Hf3Ta4C7 (R-3m)

The starting structure is that of TaC (Fm-3m), with 3/7 of the Ta replaced by Hf in one ordered arrangement.

Method
Structure relaxed by r2SCAN in our DFT code. Relaxed separately: PBEsol (our DFT code) and the machine-learned potential MACE-MPA-0.

Computing times, on virtual CPUs of a shared AMD EPYC server
Method | k-points | One run
r2SCAN (our DFT code) | 12×12×12 | 2 min on 2 CPUs
r2SCAN (VASP) | 12×12×12 | not given
PBEsol (our DFT code) | 12×12×12 | 2.2 min on 4 CPUs
OFR2 (VASP) | 12×12×12 | not given
r2SCAN+SOC (our DFT code) | 12×12×12 | 2.2 min on 8 CPUs
HSE06 (our DFT code) | 11×11×11 | 68 s on 16 CPUs
MACE-MPA-0 | n/a | under 1 s on 1 CPU
One run is the wall time to compute the 14-atom cell from scratch, at fixed geometry with those k-points, plus any analysis of its bands, orbitals and charges, which differs between methods.

The formation energy's elemental references include diamond-cubic C. The density of states is a broadened average over interpolated bands, and can be 20% or more from the value at the Fermi level itself. The k-mesh alone can make changes of about 3% in the density of states, so its trend here is hardly resolved.

Structure
The crystal is trigonal (R-3m). Its primitive cell in fractional coordinates:
a, b, c = 3.21, 3.21, 18.387 Å; α, β, γ = 90°, 95.01°, 60°
C 0.8514 0.5743 0.2772
C 0.2838 0.8581 0.4256
C 0.7162 0.1419 0.5744
C 0.1486 0.4257 0.7228
C 0.5741 0.7129 0.8612
C 0 0 0
C 0.4259 0.2871 0.1388
Hf 0.5686 0.2157 0.353
Hf 0 0.5 0.5
Hf 0.4314 0.7843 0.647
Ta 0.1386 0.9307 0.208
Ta 0.8614 0.0693 0.792
Ta 0.2867 0.3567 0.93
Ta 0.7133 0.6433 0.07

Stability
At 0 K, PBEsol finds no imaginary vibration at the zone centre.

Properties
Method | Formation energy (eV/atom) | Bulk modulus (GPa) | Density of states within 0.4 eV of E_F (states/eV per atom) | Shear modulus (GPa)
r2SCAN | −0.920 | n/a | 0.23 | n/a
PBEsol | −0.830 | 301 | 0.25 | 216
MACE-MPA-0 | −0.823 | 336 | n/a | 220